Relaxed structures from a DFT study of Hf on C's site in SiC (F-43m)

They can include metastable forms and reference structures, such as a clean host or a free molecule. Learned potentials proposed many of the starting structures, and made any amorphous part.

A periodic cell (C71HfSi72, charge +1, atomic moments summing to 0.6 μB), relaxed in r2SCAN:
144
Lattice="-8.7134 -6.535 6.535 -8.7134 -6.535 -6.535 8.7134 -6.535 6.535" pbc="T T T"
Si -6.081 -6.986 -3.807
C -7.661 -7.694 -3.223
C -5.374 -5.405 -3.223
Si -13.066 -10.87 -2.173
Si -10.885 -8.708 -2.181
Si -6.53 -8.79 -2.121
Si -4.282 -6.543 -2.12
C -14.163 -11.96 -1.063
C -5.441 -11.984 -1.076
C -11.968 -9.793 -1.088
C -7.633 -9.834 -1.061
C -3.276 -9.794 -1.091
C -9.795 -7.624 -1.089
C -5.444 -7.629 -1.078
C -3.241 -5.436 -1.059
Si -13.002 -13.07 0.009
Si -4.353 -13.073 0.005
Si -10.877 -10.884 -0.006
Si -6.53 -10.903 0.016
Si -2.194 -10.871 -0.001
Si -8.715 -8.714 0.005
Si -4.351 -8.716 0.014
Si -0.016 -8.691 -0.001
Si -6.541 -6.537 0.002
Si -2.168 -6.535 0.02
Si -4.376 -4.371 0.006
Si -0.008 -4.372 -0.001
Si -2.239 -2.239 -0.004
Hf -15.703 -12.618 0.686
C -5.442 -14.157 1.089
C -11.963 -11.974 1.094
C -7.625 -11.977 1.089
C -3.262 -11.981 1.089
C -9.801 -9.801 1.089
C -5.446 -9.801 1.097
C -1.078 -9.809 1.07
C -7.622 -7.628 1.09
C -3.264 -7.626 1.098
C 1.093 -7.622 1.088
C -5.457 -5.458 1.093
C -1.085 -5.448 1.104
C -3.302 -3.302 1.097
C 1.084 -3.287 1.096
C -1.195 -1.183 1.118
Si 0.079 -10.967 2.087
Si -10.872 -13.073 2.181
Si -6.532 -13.054 2.165
Si -2.196 -13.072 2.199
Si -13.036 -10.867 2.169
Si -8.714 -10.889 2.178
Si -4.35 -10.889 2.18
Si -10.883 -8.706 2.172
Si -6.54 -8.716 2.183
Si -2.16 -8.727 2.174
Si 2.183 -8.69 2.198
Si -8.711 -6.537 2.173
Si -4.357 -6.535 2.183
Si 0.005 -6.538 2.185
Si -2.187 -4.365 2.184
Si 2.182 -4.379 2.185
Si -0.02 -2.212 2.171
C -7.629 -14.124 3.235
C -11.946 -14.165 3.279
C -3.277 -14.163 3.276
C -9.802 -11.976 3.265
C -5.443 -11.973 3.264
C -1.084 -11.992 3.256
C -11.969 -9.793 3.271
C -7.629 -9.798 3.275
C -3.26 -9.802 3.265
C 1.105 -9.803 3.256
C -9.801 -7.621 3.264
C -5.448 -7.624 3.281
C -1.084 -7.629 3.265
C 3.273 -7.607 3.273
C 1.091 -5.451 3.275
C -3.276 -5.448 3.279
C -1.094 -3.279 3.273
C 3.274 -3.301 3.278
Si -6.532 -15.188 4.298
Si -2.161 -10.894 4.341
Si 0.013 -8.721 4.344
Si -6.544 -6.524 4.333
Si -10.872 -15.253 4.369
Si -8.714 -13.061 4.351
Si -4.351 -13.058 4.353
Si -0.01 -13.061 4.355
Si -10.886 -10.892 4.355
Si -6.539 -10.895 4.351
Si 2.172 -10.877 4.357
Si -8.731 -8.718 4.362
Si -4.351 -8.718 4.353
Si 4.349 -8.714 4.353
Si -2.172 -6.538 4.351
Si 2.184 -6.532 4.367
Si -0.003 -4.37 4.36
Si 4.363 -4.374 4.367
C -7.66 -16.229 5.353
C -9.805 -14.143 5.448
C -5.44 -14.144 5.436
C -7.626 -11.98 5.443
C -3.257 -11.974 5.439
C 1.096 -11.985 5.434
C -5.439 -9.806 5.441
C -1.078 -9.804 5.437
C 3.268 -9.804 5.447
C -3.263 -7.633 5.441
C 1.094 -7.624 5.445
C 5.438 -7.632 5.439
C -1.091 -5.452 5.446
C -9.808 -9.812 5.452
C -7.643 -7.62 5.469
Si -6.384 -17.033 6.376
Si 8.326 -6.683 6.374
Si -4.296 -15.183 6.525
Si -6.537 -13.067 6.529
Si -2.156 -13.05 6.529
Si -4.345 -10.901 6.533
Si 0.012 -10.886 6.528
Si -6.536 -8.781 6.545
Si -2.163 -8.724 6.531
Si 2.183 -8.708 6.534
Si 0.005 -6.537 6.531
C -3.232 -14.119 7.623
C -5.45 -11.98 7.612
C -1.065 -11.976 7.619
C -3.242 -9.825 7.619
C 1.096 -9.799 7.62
C -5.374 -7.696 7.646
C -1.088 -7.624 7.616
C -5.349 -16.223 7.652
Si -4.364 -13.062 8.698
Si -2.161 -10.902 8.707
Si 2.179 -10.886 8.708
Si -4.297 -8.771 8.747
Si 0.004 -8.706 8.701
Si 4.354 -8.714 8.712
C -3.289 -11.976 9.773
C 1.086 -11.975 9.805
C -1.087 -9.795 9.791
C 3.264 -9.798 9.799
Si -2.231 -13.075 10.836
Si -0.009 -10.877 10.871
C -1.192 -11.941 11.887

A periodic cell (C35HfSi36, charge +3, atomic moments summing to 0.6 μB), relaxed in r2SCAN:
72
Lattice="0 -4.3567 8.7134 8.7134 0 4.3567 -4.3567 8.7134 0" pbc="T T T"
Si 0.042 0.107 0.049
C -1.205 3.362 1.049
Hf 1.854 1.815 1.859
Si -0.449 2.252 2.25
Si -2.244 4.417 2.188
Si 0.07 6.485 2.192
Si 2.421 -0.473 2.425
C 3.306 1.051 3.294
C 1.068 3.263 3.255
C -1.091 5.452 3.271
C 3.28 5.463 3.275
C 1.118 7.62 3.269
C 1.049 -1.168 3.35
C -1.213 1.059 3.357
Si 6.505 2.19 4.337
Si -0.027 0.007 4.379
Si 4.415 -0.034 4.396
Si -0.021 4.369 4.373
Si 4.354 4.368 4.358
Si -2.176 6.479 4.433
Si 2.215 6.557 4.364
Si 2.183 2.192 4.468
C 3.278 -1.094 5.45
C 1.072 1.108 5.431
C -1.093 3.257 5.439
C 1.134 5.438 5.405
C 5.414 5.479 5.443
C 5.451 1.1 5.452
C 3.284 3.279 5.454
C -3.281 5.423 5.476
C 3.29 7.67 5.468
Si -0.036 -2.168 6.503
Si 2.19 0.05 6.489
Si 6.508 -0.016 6.544
Si -0.011 2.187 6.541
Si 4.369 2.188 6.545
Si -2.178 4.326 6.524
Si 2.184 4.363 6.537
Si 0.06 6.526 6.485
Si 4.324 6.532 6.535
C 1.048 -1.009 7.51
C -0.995 5.399 7.515
C 5.436 -1.102 7.621
C -1.1 1.092 7.611
C 3.268 1.098 7.612
C 1.099 3.262 7.612
C 5.434 3.284 7.634
C 3.259 5.445 7.624
C -3.254 3.301 7.661
Si 2.265 -2.104 8.274
Si 6.54 -2.176 8.696
Si -0.015 0.017 8.691
Si 4.368 0.017 8.679
Si -2.191 2.165 8.7
Si 2.195 2.193 8.7
Si 0.04 4.348 8.697
Si 4.341 4.36 8.721
Si 6.467 2.19 8.765
C 5.474 -3.283 9.791
C 3.271 -1.115 9.764
C 7.597 -1.083 9.79
C 1.107 1.075 9.774
C 5.398 1.089 9.837
C -1.008 3.183 9.769
C 3.268 3.269 9.811
Si 4.482 -2.186 10.876
Si 6.525 0.012 10.883
Si 2.195 0.102 10.88
Si 4.356 2.209 10.913
Si 2.209 4.357 10.903
C 7.627 -3.23 11.992
C 5.434 -1.072 11.977

A periodic cell (C71HfSi72, charge +3, atomic moments summing to 0.6 μB), relaxed in r2SCAN:
144
Lattice="-8.7134 -6.535 6.535 -8.7134 -6.535 -6.535 8.7134 -6.535 6.535" pbc="T T T"
C -9.771 -7.587 -5.419
Si -6.31 -7.005 -4.126
C -7.662 -7.712 -3.183
C -5.417 -5.485 -3.232
Si -10.891 -8.716 -2.184
Si -6.528 -8.787 -2.101
Si -4.306 -6.579 -2.122
C -11.975 -9.811 -1.098
C -7.637 -9.836 -1.058
C -3.287 -9.8 -1.102
C -9.813 -7.638 -1.075
C -5.45 -7.635 -1.073
C -3.258 -5.439 -1.081
Si -8.719 -13.068 0.004
Si -10.872 -10.888 -0.012
Si -6.537 -10.911 0.016
Si -2.223 -10.889 -0.026
Si -8.717 -8.723 0.015
Si -4.36 -8.725 0.014
Si -6.535 -6.55 0.027
Si -2.172 -6.534 0.006
Si -4.339 -4.354 0.021
Si -2.155 -2.158 0.004
Si 0.051 -12.972 0.052
C -11.958 -11.995 1.078
C -7.631 -11.982 1.091
C -3.272 -11.984 1.091
C -9.807 -9.805 1.098
C -5.448 -9.814 1.09
C -1.202 -9.726 1.054
C -7.625 -7.636 1.095
C -3.294 -7.6 1.081
C 1.074 -7.615 1.078
C -5.451 -5.436 1.088
C -1.08 -5.444 1.078
C -3.25 -3.254 1.088
C 1.091 -3.268 1.094
Hf 1.865 -11.233 1.869
Si -10.87 -13.081 2.185
Si -6.538 -13.057 2.166
Si -2.223 -13.099 2.188
Si -12.93 -10.894 2.182
Si -8.711 -10.888 2.186
Si -4.366 -10.896 2.182
Si -10.874 -8.704 2.184
Si -6.536 -8.729 2.175
Si -2.244 -8.661 2.19
Si 2.173 -8.596 2.18
Si -8.711 -6.544 2.178
Si -4.367 -6.525 2.171
Si -0.014 -6.521 2.181
Si -2.163 -4.356 2.16
Si 2.169 -4.365 2.184
Si -0.019 -2.206 2.177
Si -0.444 -10.847 2.252
C -7.632 -14.134 3.238
C -5.443 -7.639 3.247
C -3.238 -5.45 3.23
C -11.969 -14.169 3.27
C -3.288 -14.176 3.275
C -9.804 -11.977 3.272
C -5.45 -11.983 3.265
C -11.962 -9.792 3.289
C -7.626 -9.796 3.278
C -3.281 -9.802 3.276
C 1.06 -9.817 3.28
C -9.794 -7.618 3.279
C -1.097 -7.623 3.263
C 3.275 -7.618 3.284
C 1.084 -5.451 3.271
C -1.093 -3.277 3.27
C 3.266 -3.278 3.274
C -1.217 -12.025 3.37
Si -6.53 -15.194 4.291
Si -6.538 -10.895 4.349
Si -6.529 -6.564 4.311
Si -4.296 -4.348 4.283
Si -10.885 -15.261 4.359
Si -8.711 -13.065 4.351
Si -4.368 -13.068 4.355
Si -0.027 -13.081 4.398
Si -10.866 -10.889 4.376
Si -2.254 -10.888 4.424
Si -8.704 -8.696 4.374
Si -4.371 -8.716 4.357
Si -0.044 -8.697 4.382
Si 4.369 -8.706 4.372
Si -2.179 -6.529 4.352
Si 2.166 -6.527 4.371
Si -0.005 -4.366 4.36
Si 4.354 -4.373 4.361
Si 2.176 -10.895 4.501
C -7.663 -16.261 5.333
C -5.349 -5.487 5.319
C -9.806 -14.156 5.44
C -5.457 -14.159 5.44
C -7.624 -11.98 5.441
C -5.45 -9.813 5.443
C -3.262 -7.633 5.438
C 1.081 -7.633 5.443
C -1.091 -5.451 5.443
C 3.264 -5.453 5.449
C -9.79 -18.483 5.459
C -3.307 -11.994 5.481
C 1.072 -11.997 5.475
C -9.788 -9.789 5.457
C -1.102 -9.813 5.456
C 3.282 -9.791 5.467
C -7.6 -7.587 5.476
C 5.456 -7.618 5.453
Si -6.471 -17.384 6.094
Si -8.729 -15.234 6.52
Si -4.337 -15.232 6.496
Si -6.537 -13.057 6.524
Si -2.19 -13.077 6.544
Si -8.706 -10.893 6.531
Si -4.381 -10.902 6.548
Si -6.541 -8.741 6.517
Si -2.18 -8.716 6.541
Si -4.323 -6.542 6.512
Si 4.353 -6.538 6.536
Si -0.019 -10.892 6.56
Si 2.168 -8.702 6.551
C -5.44 -16.352 7.602
C -3.278 -14.173 7.632
C -5.459 -11.988 7.639
C -1.092 -11.998 7.628
C -3.25 -9.837 7.616
C 1.083 -9.802 7.624
C -5.368 -7.711 7.59
C -1.093 -7.626 7.62
C 3.264 -7.621 7.621
Si -4.349 -13.063 8.715
Si -2.174 -10.913 8.711
Si 2.173 -10.888 8.707
Si -4.288 -8.786 8.729
Si -0.004 -8.708 8.705
Si 4.354 -8.713 8.701
C -3.262 -11.987 9.81
C 1.088 -11.982 9.796
C -1.103 -9.8 9.781
C 3.269 -9.799 9.787
Si -0.028 -10.888 10.846
Si -2.165 -13.068 10.904

A periodic cell (C35HfSi36, charge +3, atomic moments summing to 1.9 μB), relaxed in r2SCAN:
72
Lattice="0 -4.3567 8.7134 8.7134 0 4.3567 -4.3567 8.7134 0" pbc="T T T"
Si 0.05 0.066 0.061
C -1.179 3.351 1.05
Hf 1.726 1.675 1.704
Si -2.249 4.424 2.184
Si 0.067 6.488 2.186
Si -0.446 2.415 2.401
Si 2.46 -0.489 2.466
C 1.075 3.267 3.244
C 1.04 -1.166 3.346
C -1.176 1.06 3.338
C 3.273 1.065 3.266
C 3.272 5.449 3.268
C -1.093 5.452 3.27
C 1.111 7.62 3.266
Si 6.518 2.175 4.34
Si -0.018 0 4.382
Si 4.399 -0.023 4.379
Si 2.175 2.189 4.427
Si -0.019 4.374 4.38
Si 4.35 4.363 4.352
Si -2.184 6.48 4.433
Si 2.205 6.548 4.36
C 1.071 1.111 5.427
C 5.449 1.097 5.448
C -1.097 3.264 5.447
C 3.275 3.272 5.441
C 1.125 5.434 5.414
C 5.412 5.475 5.438
C 3.272 -1.091 5.454
C -3.28 5.422 5.481
C 3.27 7.641 5.462
Si -0.031 -2.184 6.524
Si 6.522 -0.01 6.529
Si 2.187 0.065 6.487
Si -0.013 2.188 6.542
Si 4.368 2.187 6.534
Si -2.191 4.332 6.541
Si 2.183 4.354 6.537
Si 0.07 6.533 6.487
Si 4.319 6.529 6.532
C 1.047 -1.016 7.54
C 5.449 -1.096 7.622
C -1.1 1.09 7.612
C 3.271 1.101 7.615
C -3.262 3.276 7.642
C 1.096 3.259 7.614
C 5.436 3.28 7.631
C -1.013 5.401 7.551
C 3.259 5.438 7.624
Si 2.433 -1.922 8.248
Si 6.545 -2.18 8.705
Si -0.013 0.03 8.697
Si 4.381 0.026 8.684
Si -2.195 2.166 8.694
Si 2.193 2.192 8.704
Si 0.041 4.345 8.708
Si 4.34 4.359 8.726
Si 6.47 2.19 8.773
C 5.467 -3.282 9.794
C 3.268 -1.102 9.777
C 7.609 -1.089 9.799
C 1.108 1.074 9.779
C 5.412 1.084 9.833
C -1.016 3.188 9.76
C 3.267 3.265 9.81
Si 4.453 -2.189 10.875
Si 6.529 0 10.888
Si 2.19 0.076 10.879
Si 4.352 2.197 10.907
Si 2.207 4.357 10.904
C 7.628 -3.249 11.995
C 5.433 -1.083 11.98

A periodic cell (C35HfSi36, charge +4), relaxed in HSE06:
72
Lattice="0 -4.3567 8.7134 8.7134 0 4.3567 -4.3567 8.7134 0" pbc="T T T"
C -1.14 3.288 1.058
Si -0.179 2.2 2.183
Si -2.226 4.362 2.182
Si 0.051 6.481 2.198
Si 2.565 -0.566 2.761
C 3.269 1.086 3.24
C 1.077 3.223 3.186
C -1.143 1.079 3.28
C -1.114 5.432 3.269
C 3.242 5.434 3.262
C 1.094 7.616 3.272
C 1.004 -1.187 3.37
Si 8.517 -0.024 4.338
Si 2.15 2.201 4.335
Si -0.035 4.327 4.342
Si -0.051 0.01 4.372
Si 4.413 -0.006 4.391
Si 6.484 2.199 4.352
Si 4.325 4.363 4.36
Si 2.159 6.506 4.353
Si -2.223 6.419 4.458
C 3.24 -1.094 5.441
C 1.04 1.143 5.384
C 3.244 3.258 5.425
C 1.081 5.408 5.414
C 5.431 1.103 5.457
C -1.123 3.279 5.457
C -3.321 5.399 5.505
C 5.413 5.451 5.454
C 3.215 7.608 5.481
Si 2.136 0.114 6.431
Si -0.056 -2.173 6.517
Si 6.495 0.001 6.548
Si -0.04 2.192 6.531
Si 4.337 2.194 6.529
Si 2.169 4.34 6.525
Si 0.051 6.529 6.494
Si 4.317 6.504 6.542
Si -2.217 4.341 6.553
C 1.001 -0.986 7.514
C 5.429 -1.093 7.625
C -1.127 1.118 7.63
C 3.245 1.091 7.611
C 1.074 3.249 7.61
C 5.416 3.271 7.625
C -1.087 5.443 7.643
C 3.237 5.429 7.625
C -3.294 3.323 7.714
Si 2.551 -1.624 8.134
Si 6.534 -2.172 8.701
Si -0.045 0.03 8.705
Si 4.399 0.056 8.699
Si -2.218 2.167 8.742
Si 2.167 2.175 8.71
Si 6.493 2.202 8.727
Si 0.086 4.341 8.707
Si 4.32 4.339 8.715
Hf 2.162 -3.282 9.8
C 5.456 -3.268 9.797
C 3.263 -1.113 9.772
C 7.58 -1.077 9.804
C 1.08 1.072 9.781
C 5.422 1.12 9.831
C -1.081 3.281 9.829
C 3.243 3.26 9.81
Si 4.439 -2.164 10.886
Si 2.156 0.006 10.869
Si 6.511 0.021 10.899
Si 4.314 2.189 10.907
Si 2.167 4.346 10.885
C 7.566 -3.235 11.978
C 5.414 -1.065 11.984

A periodic cell (C35HfSi36, charge +3, net moment 1 μB), relaxed in HSE06:
72
Lattice="0 -4.3567 8.7134 8.7134 0 4.3567 -4.3567 8.7134 0" pbc="T T T"
Si 0.048 0.113 0.057
C -1.206 3.363 1.048
Hf 1.839 1.822 1.85
Si -0.453 2.244 2.246
Si -2.243 4.421 2.188
Si 0.077 6.483 2.19
Si 2.423 -0.483 2.427
C 1.066 3.257 3.245
C 3.294 1.055 3.284
C -1.088 5.455 3.269
C 3.282 5.466 3.279
C 1.114 7.625 3.27
C 1.048 -1.171 3.355
C -1.216 1.055 3.361
Si 6.504 2.189 4.338
Si -0.027 0.006 4.38
Si 4.406 -0.029 4.393
Si -0.018 4.367 4.367
Si 4.357 4.372 4.361
Si -2.175 6.475 4.437
Si 2.218 6.565 4.363
Si 2.183 2.199 4.471
C 3.277 -1.093 5.45
C 1.071 1.111 5.429
C -1.09 3.257 5.434
C 1.137 5.44 5.397
C 5.413 5.484 5.446
C 5.449 1.099 5.452
C 3.288 3.281 5.455
C -3.28 5.417 5.479
C 3.293 7.679 5.468
Si -0.036 -2.171 6.501
Si 6.504 -0.016 6.546
Si 2.189 0.052 6.488
Si -0.012 2.189 6.541
Si 4.369 2.188 6.548
Si -2.175 4.321 6.524
Si 2.183 4.364 6.535
Si 0.062 6.524 6.479
Si 4.321 6.535 6.537
C 1.045 -1.008 7.507
C -0.989 5.394 7.51
C 5.431 -1.104 7.622
C -1.101 1.092 7.61
C 3.269 1.096 7.614
C 1.101 3.261 7.611
C 5.439 3.282 7.633
C 3.258 5.444 7.624
C -3.254 3.308 7.67
Si 2.262 -2.11 8.263
Si 6.54 -2.176 8.694
Si -0.016 0.017 8.69
Si 4.363 0.012 8.685
Si -2.189 2.164 8.701
Si 2.197 2.194 8.701
Si 0.042 4.347 8.698
Si 4.343 4.359 8.718
Si 6.464 2.186 8.77
C 5.479 -3.286 9.792
C 3.263 -1.126 9.762
C 7.596 -1.084 9.79
C 1.111 1.072 9.772
C 5.392 1.088 9.842
C -1.004 3.181 9.769
C 3.271 3.271 9.812
Si 4.487 -2.186 10.876
Si 6.524 0.012 10.883
Si 2.2 0.105 10.882
Si 4.358 2.215 10.919
Si 2.213 4.357 10.907
C 7.632 -3.231 11.999
C 5.434 -1.071 11.979

A periodic cell (C35HfSi36, charge +2), relaxed in HSE06:
72
Lattice="0 -4.3567 8.7134 8.7134 0 4.3567 -4.3567 8.7134 0" pbc="T T T"
Si 0.11 0.126 0.119
C -1.219 3.37 1.045
Hf 1.839 1.841 1.847
Si -0.45 2.241 2.226
Si -2.244 4.421 2.188
Si 0.064 6.482 2.191
Si 2.248 -0.445 2.252
C 3.274 1.053 3.265
C 1.068 3.28 3.25
C -1.089 5.445 3.272
C 3.286 5.474 3.283
C 1.114 7.619 3.269
C 1.046 -1.213 3.369
C -1.218 1.055 3.354
Si 6.505 2.181 4.336
Si -0.024 -0.01 4.363
Si 4.374 -0.033 4.359
Si -0.017 4.364 4.364
Si 4.356 4.37 4.359
Si -2.179 6.474 4.423
Si 2.22 6.571 4.368
Si 2.185 2.196 4.451
C 3.272 -1.099 5.444
C 1.071 1.107 5.414
C 5.436 1.089 5.437
C -1.09 3.253 5.435
C 1.135 5.441 5.4
C 5.408 5.481 5.447
C 3.284 3.28 5.453
C -3.275 5.406 5.483
C 3.294 7.675 5.472
Si -0.034 -2.18 6.503
Si 6.499 -0.018 6.538
Si 2.188 0.051 6.476
Si -0.011 2.179 6.533
Si 4.367 2.183 6.539
Si -2.174 4.315 6.531
Si 2.176 4.357 6.534
Si 0.057 6.525 6.479
Si 4.309 6.523 6.547
C 1.047 -1.001 7.491
C -0.99 5.396 7.513
C 5.43 -1.105 7.62
C -1.097 1.077 7.599
C 3.268 1.095 7.609
C 1.096 3.254 7.61
C 5.436 3.276 7.631
C 3.248 5.428 7.628
C -3.247 3.301 7.677
Si 2.239 -2.119 8.267
Si 6.532 -2.185 8.695
Si -0.011 0.012 8.689
Si 4.359 0.009 8.686
Si -2.178 2.15 8.693
Si 2.194 2.187 8.703
Si 0.029 4.332 8.707
Si 4.344 4.353 8.723
Si 6.468 2.182 8.767
C 5.476 -3.294 9.799
C 3.273 -1.108 9.766
C 7.595 -1.094 9.786
C 1.115 1.066 9.775
C 5.394 1.089 9.841
C -0.989 3.138 9.769
C 3.272 3.265 9.816
Si 4.472 -2.192 10.878
Si 6.524 0.002 10.877
Si 2.208 0.108 10.887
Si 4.365 2.218 10.928
Si 2.22 4.354 10.919
C 7.653 -3.241 12.017
C 5.433 -1.076 11.976

A periodic cell (C35HfSi36, charge +1, net moment 1 μB), relaxed in HSE06:
72
Lattice="0 -4.3567 8.7134 8.7134 0 4.3567 -4.3567 8.7134 0" pbc="T T T"
Si 0.106 0.126 0.121
C -1.215 3.376 1.04
Hf 1.756 1.741 1.752
Si -2.244 4.426 2.183
Si 0.069 6.482 2.187
Si 2.345 -0.458 2.349
Si -0.449 2.338 2.319
C 1.054 3.283 3.248
C 3.282 1.042 3.269
C -1.093 5.452 3.273
C 3.276 5.455 3.272
C 1.116 7.616 3.271
C 1.039 -1.207 3.378
C -1.21 1.056 3.361
Si 6.509 2.179 4.337
Si -0.023 -0.007 4.368
Si 4.372 -0.03 4.358
Si 2.175 2.189 4.398
Si -0.016 4.36 4.358
Si 4.351 4.366 4.352
Si -2.182 6.479 4.43
Si 2.219 6.559 4.363
C 1.074 1.113 5.407
C 5.443 1.088 5.443
C -1.095 3.259 5.44
C 3.276 3.27 5.434
C 1.131 5.44 5.402
C 5.403 5.484 5.445
C 3.274 -1.098 5.454
C -3.274 5.406 5.49
C 3.284 7.662 5.465
Si -0.03 -2.181 6.518
Si 6.514 -0.013 6.537
Si 2.185 0.057 6.478
Si -0.012 2.179 6.529
Si 4.365 2.184 6.53
Si -2.177 4.318 6.546
Si 2.177 4.351 6.526
Si 0.063 6.523 6.485
Si 4.312 6.534 6.545
C 1.042 -0.992 7.499
C -0.985 5.393 7.522
C 5.44 -1.102 7.619
C -1.103 1.081 7.599
C 3.272 1.1 7.608
C 1.099 3.25 7.607
C 5.435 3.278 7.627
C 3.251 5.426 7.626
C -3.26 3.289 7.668
Si 2.335 -2.019 8.265
Si 6.532 -2.186 8.699
Si -0.013 0.018 8.69
Si 4.36 0.006 8.687
Si -2.182 2.162 8.696
Si 2.194 2.183 8.703
Si 0.032 4.331 8.705
Si 4.345 4.353 8.725
Si 6.469 2.183 8.771
C 5.468 -3.293 9.799
C 3.281 -1.104 9.753
C 7.596 -1.097 9.792
C 1.118 1.059 9.777
C 5.397 1.09 9.838
C -0.981 3.142 9.762
C 3.269 3.264 9.813
Si 4.43 -2.198 10.872
Si 6.518 -0.002 10.879
Si 2.197 0.059 10.877
Si 4.358 2.207 10.926
Si 2.213 4.355 10.917
C 7.642 -3.246 12.009
C 5.423 -1.085 11.972

A periodic cell (C35HfSi36), relaxed in HSE06:
72
Lattice="0 -4.3567 8.7134 8.7134 0 4.3567 -4.3567 8.7134 0" pbc="T T T"
C -1.077 3.264 1.08
Si 0.108 2.072 2.073
Si -2.163 4.335 2.186
Si 2.171 4.372 2.197
Si -0.006 6.525 2.208
Si 2.393 -0.211 2.635
C 1.098 3.264 3.248
C -1.068 1.095 3.271
C -1.092 5.424 3.283
C 3.25 5.45 3.284
C 1.094 7.622 3.278
C 1.038 -1.188 3.391
C 3.371 1.149 3.378
Si 3.91 8.517 4.153
Si -2.158 2.191 4.349
Si -0.003 4.326 4.348
Si -0.024 0.018 4.376
Si 4.421 0.011 4.41
Si 2.179 2.229 4.358
Si 6.521 2.215 4.367
Si 4.338 4.37 4.37
Si -2.177 6.476 4.413
Si 2.127 6.48 4.372
C 3.269 -1.077 5.439
C 1.083 1.141 5.417
C 5.482 1.103 5.489
C -1.096 3.273 5.456
C 3.262 3.289 5.469
C -3.297 5.424 5.483
C 1.048 5.422 5.454
C 5.434 5.439 5.476
C 3.164 7.529 5.504
Si -0.028 -2.16 6.525
Si 4.353 -2.157 6.538
Si 2.175 0.066 6.475
Si -0.014 2.195 6.536
Si 4.362 2.199 6.546
Si -2.205 4.35 6.514
Si 2.16 4.367 6.548
Si 6.546 0.012 6.578
Si 4.341 6.515 6.564
C 1.033 -0.969 7.518
C 5.441 -1.077 7.632
C -1.106 1.118 7.631
C 3.262 1.108 7.618
C -3.315 3.243 7.627
C 1.064 3.273 7.63
C 5.447 3.275 7.634
C 3.244 5.442 7.647
C -1.102 5.486 7.607
Si 2.376 -1.731 8.505
Si 6.52 -2.158 8.717
Si -0.026 0.022 8.72
Si 4.406 0.068 8.713
Si -2.208 2.14 8.739
Si 2.16 2.179 8.713
Si 0.008 4.374 8.712
Si 4.339 4.35 8.717
Hf 1.67 -3.866 9.221
C 5.398 -3.246 9.782
C 7.594 -1.067 9.812
C 3.362 -0.965 9.844
C 1.081 1.091 9.808
C 5.46 1.143 9.805
C -1.083 3.253 9.849
C 3.239 3.268 9.792
Si 2.114 4.358 10.837
Si 4.366 -2.144 10.904
Si 6.515 0.028 10.901
Si 4.326 2.185 10.891
C 7.496 -3.217 11.883
C 5.435 -1.056 11.996

A periodic cell (C35HfSi36, charge -2), relaxed in HSE06:
72
Lattice="0 -4.3567 8.7134 8.7134 0 4.3567 -4.3567 8.7134 0" pbc="T T T"
C -1.087 3.295 1.099
Si 0.061 2.094 2.097
Si -2.17 4.351 2.191
Si 2.164 4.37 2.187
Si -0.057 6.546 2.182
Si 2.285 -0.02 2.486
C 1.097 3.262 3.249
C -1.08 1.098 3.3
C -1.096 5.435 3.289
C 3.248 5.404 3.283
C 1.016 7.626 3.272
C 1.098 -1.147 3.399
C 3.356 1.146 3.409
Si 0.008 4.342 4.348
Si 2.149 6.517 4.341
Si -0.008 0.016 4.387
Si 4.398 0.011 4.428
Si -2.16 2.184 4.363
Si 2.181 2.229 4.377
Si 6.557 2.206 4.378
Si 4.347 4.354 4.378
Si -2.163 6.5 4.42
C 1.087 1.14 5.435
C -1.085 3.274 5.442
C 3.277 -1.079 5.471
C 5.497 1.099 5.482
C 3.265 3.292 5.485
C -3.284 5.43 5.465
C 1.074 5.441 5.457
C 5.431 5.433 5.476
C 3.276 7.597 5.513
Si 0.024 -2.154 6.544
Si 4.341 -2.181 6.55
Si 2.188 0.065 6.497
Si -0.016 2.197 6.538
Si 4.372 2.198 6.545
Si -2.194 4.351 6.502
Si 6.578 0.017 6.564
Si 2.169 4.381 6.56
Si 4.39 6.551 6.571
C -3.254 3.159 7.533
C 5.448 -1.086 7.62
C 1.089 -0.967 7.556
C -1.101 1.097 7.624
C 3.273 1.114 7.613
C 1.049 3.291 7.634
C 5.455 3.273 7.639
C -1.132 5.457 7.62
C 3.263 5.463 7.642
Si 6.529 -2.163 8.727
Si 2.291 -1.877 8.668
Si -0.016 0.022 8.719
Si 4.399 0.056 8.697
Si -2.205 2.131 8.727
Si 2.149 2.189 8.692
Si -0.048 4.39 8.739
Si 4.345 4.362 8.708
Hf 1.276 -3.921 9.147
C 3.238 3.265 9.744
C 5.402 -3.244 9.802
C 7.618 -1.078 9.82
C 3.353 -0.948 9.832
C 1.07 1.111 9.809
C 5.463 1.104 9.789
C -1.139 3.275 9.814
Si 4.3 2.131 10.839
Si 4.339 -2.153 10.906
Si 6.526 0.01 10.901
Si 2.132 4.334 10.864
C 7.603 -3.206 11.94
C 5.447 -1.077 12.001
Si 3.745 3.8 12.508
